Relaxed structures: LaY4ScO9

In LaY4ScO9, every Y atom was replaced by Al or Bi. Each began in the structure of LaY4ScO9, and the atoms and the lattice relaxed within its symmetry.

LaY4ScO9 (Cm), relaxed in PBEsol (VASP):
{"group": "Cm", "cell": {"a": 13.744, "b": 3.479, "c": 8.555, "beta": 98.34}, "sites": [["La", "2a", 0.4639, 0.5, 0.1855], ["O", "2a", 0.0322, 0.5, 0.6609], ["O", "2a", 0.138, 0, 0.2883], ["O", "2a", 0.1675, 0, 0.991], ["O", "2a", 0.2077, 0, 0.6258], ["O", "2a", 0.3034, 0.5, 0.3582], ["O", "2a", 0.3127, 0.5, 0.0227], ["O", "2a", 0.3708, 0.5, 0.7075], ["O", "2a", 0.4785, 0, 0.9781], ["O", "2a", 0.4819, 0, 0.3596], ["Sc", "2a", 0.1994, 0.5, 0.1444], ["Y", "2a", 0.0324, 0, 0.8134], ["Y", "2a", 0.139, 0.5, 0.487], ["Y", "2a", 0.3047, 0, 0.8618], ["Y", "2a", 0.3678, 0, 0.5157]]}

LaBi4ScO9 (Cm), held on the lattice of LaY4ScO9, relaxed in PBEsol (VASP):
{"group": "Cm", "cell": {"a": 13.745, "b": 3.479, "c": 8.555, "beta": 98.34}, "sites": [["Bi", "2a", 0.0361, 0, 0.8292], ["Bi", "2a", 0.1384, 0.5, 0.5071], ["Bi", "2a", 0.3042, 0, 0.845], ["Bi", "2a", 0.3558, 0, 0.4775], ["La", "2a", 0.4749, 0.5, 0.1846], ["O", "2a", 0.0045, 0.5, 0.6628], ["O", "2a", 0.0427, 0.5, 0.0448], ["O", "2a", 0.1562, 0, 0.6879], ["O", "2a", 0.1573, 0, 0.3002], ["O", "2a", 0.1836, 0, 0.9899], ["O", "2a", 0.3099, 0.5, 0.6504], ["O", "2a", 0.322, 0.5, 0.3088], ["O", "2a", 0.3261, 0.5, 0.0125], ["O", "2a", 0.4882, 0, 0.3621], ["Sc", "2a", 0.2002, 0.5, 0.1372]]}
